Relaxed structures: Ga5AlN2As4

A uniaxial stress strained Ga5AlN2As4 along [001]. Positive strain is tensile. Indices refer to the conventional cell of the ordered crystal (Cm). The atoms and the rest of the lattice relaxed, so that the only stress is the imposed one.

Ga5AlN2As4 (Cm), relaxed in PBEsol (Quantum ESPRESSO):
{"group": "Cm", "cell": {"a": 15.933, "b": 3.734, "c": 7.579, "beta": 103.57}, "sites": [["Al", "2a", 0.158, 0.5, 0.3385], ["As", "2a", 0.0754, 0.5, 0.5628], ["As", "2a", 0.0924, 0.5, 0.0211], ["As", "2a", 0.2545, 0, 0.386], ["As", "2a", 0.4164, 0.5, 0.2012], ["Ga", "2a", 0.1962, 0.5, 0.8316], ["Ga", "2a", 0.3219, 0, 0.1233], ["Ga", "2a", 0.3424, 0, 0.7007], ["Ga", "2a", 0.4784, 0.5, 0.5392], ["Ga", "2a", 0.4949, 0.5, 0.9585], ["N", "2a", 0.2615, 0, 0.8635], ["N", "2a", 0.4081, 0.5, 0.7237]]}

Ga5AlN2As4 (Cm), -3% uniaxial strain along [001], relaxed in r2SCAN (VASP):
{"group": "Cm", "cell": {"a": 16.202, "b": 3.743, "c": 7.351, "beta": 102.89}, "sites": [["Al", "2a", 0.1601, 0.5, 0.3399], ["As", "2a", 0.075, 0.5, 0.5601], ["As", "2a", 0.091, 0.5, 0.0219], ["As", "2a", 0.2531, 0, 0.3873], ["As", "2a", 0.4142, 0.5, 0.1997], ["Ga", "2a", 0.1947, 0.5, 0.8302], ["Ga", "2a", 0.322, 0, 0.1257], ["Ga", "2a", 0.3434, 0, 0.7006], ["Ga", "2a", 0.4804, 0.5, 0.5363], ["Ga", "2a", 0.4959, 0.5, 0.9616], ["N", "2a", 0.2605, 0, 0.8629], ["N", "2a", 0.4096, 0.5, 0.7239]]}

Ga5AlN2As4 (Cm), -3% uniaxial strain along [001], relaxed in PBEsol (Quantum ESPRESSO):
{"group": "Cm", "cell": {"a": 16.173, "b": 3.731, "c": 7.351, "beta": 102.93}, "sites": [["Al", "2a", 0.1589, 0.5, 0.3402], ["As", "2a", 0.0744, 0.5, 0.5625], ["As", "2a", 0.0919, 0.5, 0.02], ["As", "2a", 0.2533, 0, 0.3875], ["As", "2a", 0.4147, 0.5, 0.2002], ["Ga", "2a", 0.1963, 0.5, 0.8294], ["Ga", "2a", 0.3215, 0, 0.1246], ["Ga", "2a", 0.344, 0, 0.7012], ["Ga", "2a", 0.4792, 0.5, 0.5374], ["Ga", "2a", 0.4961, 0.5, 0.9606], ["N", "2a", 0.2608, 0, 0.8618], ["N", "2a", 0.4089, 0.5, 0.7247]]}

Ga5AlN2As4 (Cm), -1.5% uniaxial strain along [001], relaxed in r2SCAN (VASP):
{"group": "Cm", "cell": {"a": 16.092, "b": 3.744, "c": 7.464, "beta": 103.18}, "sites": [["Al", "2a", 0.1595, 0.5, 0.3391], ["As", "2a", 0.0756, 0.5, 0.5609], ["As", "2a", 0.0913, 0.5, 0.0221], ["As", "2a", 0.2535, 0, 0.3866], ["As", "2a", 0.415, 0.5, 0.2], ["Ga", "2a", 0.1947, 0.5, 0.8313], ["Ga", "2a", 0.3221, 0, 0.1252], ["Ga", "2a", 0.3427, 0, 0.7001], ["Ga", "2a", 0.4801, 0.5, 0.5373], ["Ga", "2a", 0.4953, 0.5, 0.9604], ["N", "2a", 0.2609, 0, 0.8637], ["N", "2a", 0.4093, 0.5, 0.7233]]}

Ga5AlN2As4 (Cm), -1.5% uniaxial strain along [001], relaxed in PBEsol (Quantum ESPRESSO):
{"group": "Cm", "cell": {"a": 16.053, "b": 3.733, "c": 7.465, "beta": 103.25}, "sites": [["Al", "2a", 0.1584, 0.5, 0.3394], ["As", "2a", 0.0749, 0.5, 0.5628], ["As", "2a", 0.0921, 0.5, 0.0206], ["As", "2a", 0.2539, 0, 0.3865], ["As", "2a", 0.4156, 0.5, 0.2007], ["Ga", "2a", 0.1963, 0.5, 0.8307], ["Ga", "2a", 0.3217, 0, 0.124], ["Ga", "2a", 0.3432, 0, 0.7008], ["Ga", "2a", 0.4788, 0.5, 0.5382], ["Ga", "2a", 0.4955, 0.5, 0.9595], ["N", "2a", 0.2611, 0, 0.8627], ["N", "2a", 0.4085, 0.5, 0.7241]]}

Ga5AlN2As4 (Cm), +1.5% uniaxial strain along [001], relaxed in r2SCAN (VASP):
{"group": "Cm", "cell": {"a": 15.867, "b": 3.748, "c": 7.692, "beta": 103.82}, "sites": [["Al", "2a", 0.3412, 0, 0.662], ["As", "2a", 0.0838, 0, 0.7997], ["As", "2a", 0.2453, 0.5, 0.614], ["As", "2a", 0.408, 0, 0.9768], ["As", "2a", 0.4237, 0, 0.4392], ["Ga", "2a", 0.0057, 0, 0.0412], ["Ga", "2a", 0.0208, 0, 0.4613], ["Ga", "2a", 0.1585, 0.5, 0.2998], ["Ga", "2a", 0.1777, 0.5, 0.8763], ["Ga", "2a", 0.3055, 0, 0.1673], ["N", "2a", 0.0912, 0, 0.2771], ["N", "2a", 0.2386, 0.5, 0.1352]]}

Ga5AlN2As4 (Cm), +1.5% uniaxial strain along [001], relaxed in PBEsol (Quantum ESPRESSO):
{"group": "Cm", "cell": {"a": 15.81, "b": 3.736, "c": 7.692, "beta": 103.91}, "sites": [["Al", "2a", 0.1576, 0.5, 0.3379], ["As", "2a", 0.0758, 0.5, 0.5625], ["As", "2a", 0.0927, 0.5, 0.0218], ["As", "2a", 0.2552, 0, 0.3856], ["As", "2a", 0.4172, 0.5, 0.2016], ["Ga", "2a", 0.1961, 0.5, 0.8324], ["Ga", "2a", 0.322, 0, 0.1223], ["Ga", "2a", 0.3417, 0, 0.7006], ["Ga", "2a", 0.4779, 0.5, 0.5402], ["Ga", "2a", 0.4943, 0.5, 0.9577], ["N", "2a", 0.2617, 0, 0.8641], ["N", "2a", 0.4078, 0.5, 0.7234]]}

Ga5AlN2As4 (Cm), +3% uniaxial strain along [001], relaxed in r2SCAN (VASP):
{"group": "Cm", "cell": {"a": 15.745, "b": 3.75, "c": 7.805, "beta": 104.14}, "sites": [["Al", "2a", 0.3415, 0, 0.6624], ["As", "2a", 0.0831, 0, 0.7997], ["As", "2a", 0.2446, 0.5, 0.6142], ["As", "2a", 0.4076, 0, 0.9761], ["As", "2a", 0.4234, 0, 0.4394], ["Ga", "2a", 0.0061, 0, 0.0422], ["Ga", "2a", 0.0213, 0, 0.46], ["Ga", "2a", 0.1593, 0.5, 0.2998], ["Ga", "2a", 0.1775, 0.5, 0.8775], ["Ga", "2a", 0.3056, 0, 0.1667], ["N", "2a", 0.0916, 0, 0.2772], ["N", "2a", 0.2384, 0.5, 0.1348]]}

Ga5AlN2As4 (Cm), +3% uniaxial strain along [001], relaxed in PBEsol (Quantum ESPRESSO):
{"group": "Cm", "cell": {"a": 15.681, "b": 3.738, "c": 7.806, "beta": 104.25}, "sites": [["Al", "2a", 0.1574, 0.5, 0.3375], ["As", "2a", 0.0761, 0.5, 0.5621], ["As", "2a", 0.0932, 0.5, 0.0226], ["As", "2a", 0.2561, 0, 0.3854], ["As", "2a", 0.4179, 0.5, 0.2018], ["Ga", "2a", 0.1959, 0.5, 0.833], ["Ga", "2a", 0.3222, 0, 0.121], ["Ga", "2a", 0.341, 0, 0.7006], ["Ga", "2a", 0.4773, 0.5, 0.5414], ["Ga", "2a", 0.4937, 0.5, 0.9569], ["N", "2a", 0.2619, 0, 0.8644], ["N", "2a", 0.4074, 0.5, 0.7233]]}

Ga5AlN2As4 (Cm), +3% uniaxial strain along [001], other dimensions held, relaxed in r2SCAN (VASP):
{"group": "Cm", "cell": {"a": 16.004, "b": 3.746, "c": 7.805, "beta": 103.9}, "sites": [["Al", "2a", 0.3414, 0, 0.6627], ["As", "2a", 0.0836, 0, 0.8], ["As", "2a", 0.2451, 0.5, 0.6145], ["As", "2a", 0.4081, 0, 0.9764], ["As", "2a", 0.423, 0, 0.4393], ["Ga", "2a", 0.0064, 0, 0.042], ["Ga", "2a", 0.0205, 0, 0.4597], ["Ga", "2a", 0.1592, 0.5, 0.2998], ["Ga", "2a", 0.1776, 0.5, 0.8773], ["Ga", "2a", 0.306, 0, 0.1666], ["N", "2a", 0.0909, 0, 0.2772], ["N", "2a", 0.2383, 0.5, 0.1346]]}

Ga5AlN2As4 (Cm), +3% uniaxial strain along [001], other dimensions held, relaxed in PBEsol (Quantum ESPRESSO):
{"group": "Cm", "cell": {"a": 15.96, "b": 3.734, "c": 7.806, "beta": 103.96}, "sites": [["Al", "2a", 0.1576, 0.5, 0.3371], ["As", "2a", 0.0765, 0.5, 0.562], ["As", "2a", 0.0925, 0.5, 0.0223], ["As", "2a", 0.2556, 0, 0.385], ["As", "2a", 0.4174, 0.5, 0.2017], ["Ga", "2a", 0.1952, 0.5, 0.8329], ["Ga", "2a", 0.3223, 0, 0.1211], ["Ga", "2a", 0.341, 0, 0.7006], ["Ga", "2a", 0.4783, 0.5, 0.542], ["Ga", "2a", 0.4935, 0.5, 0.9572], ["N", "2a", 0.2619, 0, 0.8646], ["N", "2a", 0.4082, 0.5, 0.7234]]}
